Relaxed structures: IrO2

In IrO2, one Ir atom in 8 was replaced by Cr, Ga or Ru. All runs used one cell of 24 atoms, in which the atoms and the lattice relaxed.

Cr substituting for Ir in IrO2 (P42/mnm), 1 in 8, spin-polarized, relaxed in r2SCAN (VASP):
{"group": "Immm", "cell": {"a": 6.363, "b": 6.373, "c": 12.602}, "sites": [["Cr", "2d", 0, 0.5, 0], ["Ir", "2b", 0, 0.5, 0.5], ["Ir", "4i", 0, 0, 0.1238], ["Ir", "4i", 0, 0, 0.3748], ["Ir", "4j", 0, 0.5, 0.2475], ["O", "4g", 0, 0.1942, 0], ["O", "4h", 0, 0.1921, 0.5], ["O", "8l", 0, 0.1918, 0.2493], ["O", "8m", 0.1917, 0.5, 0.1218], ["O", "8m", 0.1922, 0.5, 0.3747]]}

Ru substituting for Ir in IrO2 (P42/mnm), 1 in 8, relaxed in r2SCAN (VASP):
{"group": "Immm", "cell": {"a": 6.368, "b": 6.371, "c": 12.681}, "sites": [["Ir", "2b", 0, 0.5, 0.5], ["Ir", "4i", 0, 0, 0.1253], ["Ir", "4i", 0, 0, 0.3756], ["Ir", "4j", 0, 0.5, 0.2492], ["O", "4e", 0.1915, 0, 0], ["O", "4f", 0.1939, 0, 0.5], ["O", "8l", 0, 0.3086, 0.375], ["O", "8l", 0, 0.309, 0.124], ["O", "8m", 0.1914, 0, 0.2504], ["Ru", "2d", 0, 0.5, 0]]}

Ru substituting for Ir in IrO2 (P42/mnm), 1 in 8, relaxed in PBEsol (VASP):
{"group": "Immm", "cell": {"a": 6.338, "b": 6.339, "c": 12.627}, "sites": [["Ir", "2b", 0, 0.5, 0.5], ["Ir", "4i", 0, 0, 0.1253], ["Ir", "4i", 0, 0, 0.3756], ["Ir", "4j", 0, 0.5, 0.2492], ["O", "4e", 0.1913, 0, 0], ["O", "4f", 0.1934, 0, 0.5], ["O", "8l", 0, 0.3088, 0.375], ["O", "8l", 0, 0.3093, 0.1239], ["O", "8m", 0.1911, 0, 0.2504], ["Ru", "2d", 0, 0.5, 0]]}
